Trigonal Hf2CSe from first principles

The starting structure is a calculated one from the Alexandria database (agm005111073).

How was it computed?
Our DFT code relaxed the cell in PBEsol, with our DFT code's soft PAW datasets, plane waves to 420 eV, Gaussian smearing of 0.1 eV. A copy was also relaxed with the hybrid HSE06 (our DFT code).

Computing times, on virtual CPUs of a shared AMD EPYC server
Method | k-points | One run
PBEsol (our DFT code) | 12×12×12 | 50 s on 1 CPU
r2SCAN (our DFT code) | 12×12×12 | 1.7 min on 1 CPU
TM (VASP) | 12×12×12 | not given
HSE06 (our DFT code) | 10×10×10 | 46 s on 8 CPUs
One run is the wall time to compute the 4-atom cell from scratch, at fixed geometry with those k-points, plus any analysis of its bands, orbitals and charges, which differs between methods.

The formation energy's elemental references include diamond-cubic C. The plasma energy is the unscreened one, from the bands' slopes on the Fermi surface, which was sampled on a fine grid of its own, and not on the k-mesh. It is not the plasmon's energy, which is shifted by transitions between bands. Among metals that have been measured, Drude fits to optical data mostly come within 10% of such values for simple and noble metals. They are up to about 40% lower for transition metals and their compounds, and lower still for strongly correlated ones. The mean over directions is a root mean square. Spin-orbit coupling can matter with Hf: in tests on metals with 5d elements, it lowered the plasma energy by 5% typically and 17% at most. The resistivity is only the part that phonons cause in a perfect, ordered crystal, by the Boltzmann equation with harmonic phonons and no thermal expansion. In tests, half of 74 compounds measured 1.1 to 2 times r2SCAN's value, or 1.2 to 2.1 times PBEsol's, in part from their defects. A quarter measured more, carbides often several times as much, and a few about a third less than was computed. Spin-orbit coupling is left out, and can matter with Hf: in tests with Ta, W, Re, Ir and Pt, leaving it out put the resistivity 4 to 36% low. The mean over directions is the inverse of the mean conductivity, and is near a polycrystal's value. HSE06 tends to make a metal's bands too wide and its moments too large, so a GGA is often nearer to measurement.

Where are the atoms?
The crystal is trigonal (R3m). Its primitive cell in POSCAR format:
Hf2CSe
1.0
3.3787 0 0
-1.6893 -2.926 0
0 1.9507 -6.2358
C Se Hf
1 1 2
Direct
0.5995 0.1991 0.7986
0.769 0.538 0.3071
0.0003 0.0006 0.0009
0.2053 0.4107 0.616

What is known of its stability?
At 0 K, PBEsol finds no imaginary vibration in a supercell of 500 atoms.

What does the calculation predict?
Formation energy (eV/atom): PBEsol gives −1.235, HSE06 gives −1.294
Volume per atom (Å³): PBEsol gives 15.41, HSE06 gives 15.76
Resistivity from phonons at 300 K (mean over directions), in μΩ cm: PBEsol gives 24.2
Drude plasma energy (mean over directions), in eV: PBEsol gives 2.25

It has no band gap in PBEsol, and the states at the Fermi level are mainly Hf d. It has none in HSE06 either.

What has been measured?
A sample of this composition has been made, with a cell that fits P63/mmc (Wang et al., 2021).